Tetragonal KNaRb2Se2 from first principles

KNaRb2Se2 was built from KNaLi2Se2 (P4mm) by replacing Li by Rb.

How was it computed?
We optimised the atoms and lattice with plane-wave HSE06 in VASP, keeping the symmetry. We then ran TASK (VASP) on the result. For comparison we relaxed it with r2SCAN (VASP) and the machine-learned potential SevenNet-l3i5.

Computing times, on virtual CPUs of a shared Intel Xeon server
Method | k-points | One run
HSE06 (VASP) | 3×3×2 | 5.3 min on 1 CPU
r2SCAN (VASP) | 5×5×3 | 2.1 min on 1 CPU
TASK (VASP) | 5×5×3 | 8.9 min on 1 CPU
r2SCAN0 (VASP) | 3×3×2 | 2.9 min on 1 CPU
HSE06+BSE (VASP) | 6×6×4 | 43 min on 16 CPUs
SevenNet-l3i5 | n/a | under 1 s on 1 CPU
One run is the wall time to compute the 6-atom cell from scratch, at fixed geometry with those k-points, plus any analysis of its bands, orbitals and charges, which differs between methods. Semilocal runs correct the energies, forces and stresses of HSE06 (VASP) for a coarse k-mesh, and a single run's time leaves them out. The time of a method with +BSE in its name includes its semilocal bands and screening, but not the run whose gap it borrows.

A machine-learned potential finds that this structure, once disturbed, distorts and gains at least 84 meV per atom. Optical values are for the mean permittivity over polarisations, from direct transitions, broadened by 0.1 eV or more, and lack excitons, local fields and phonons. They have a k-mesh of their own (12×12×8), which can leave them a few per cent off. For HSE06 they come from its own bands, often on a coarser mesh. The onset of absorption is not the band gap. In tests on known crystals, it was typically 23% too low in PBEsol and 8% too low in r2SCAN, but 9% too high with the hybrid HSE06. In tests on transparent crystals, the index at 589 nm was typically 11% too high in PBEsol and 6% too high in r2SCAN, and 3 or 4% off with the hybrid HSE06. In tests on known crystals, the index and extinction at 193 nm were typically 0.1 off, and at times 0.6. A method whose gap is too narrow can find absorption in a crystal that is really transparent at that wavelength. TASK is a meta-GGA for band gaps, whose exchange depends strongly on the kinetic energy density, with LDA correlation. The HSE06 k-mesh is coarse, which can put its gap about 0.05 eV off.

Where are the atoms?
The crystal is tetragonal (P4mm). Its primitive cell in POSCAR format:
KNaRb2Se2
1.0
5.1357 0 0
0 5.1357 0
0 0 8.4535
Rb Na K Se
2 1 1 2
Direct
0.5 0 0.6545
0 0.5 0.6545
0.5 0.5 0.2499
0 0 0.036
0 0 0.4036
0.5 0.5 0.9187

What is known of its stability?
At 0 K, PBEsol in the program GPAW finds it unstable, with imaginary vibration at the zone centre (down to 67i cm⁻¹).

What does the calculation predict?
Property | HSE06 | r2SCAN | SevenNet-l3i5 | TASK
Band gap (eV) | 2.21 | 1.89 | n/a | 3.96
Formation energy (eV/atom) | −0.993 | −1.095 | −0.932 | n/a
Volume per atom (Å³) | 37.16 | 36.26 | 37.02 | n/a
Onset of strong absorption (10 per μm), in eV | 3.46 | 3.13 | n/a | 4.99
Reflectance at 589 nm (%) | 11.7 | 14.4 | n/a | 6.8
Refractive index at 589 nm | 2.04 | 2.22 | n/a | 1.70
Extinction coefficient at 193 nm | 0.96 | 1.16 | n/a | 0.71
Harmonic-mean electron mass (m_e) | n/a | 0.304 | n/a | 0.405
Highest TO phonon at Γ (cm⁻¹) | n/a | n/a | 178 | n/a

In HSE06 the gap is indirect; the valence edge is mainly Se p; the conduction edge is mainly Se s, Na s and Rb s.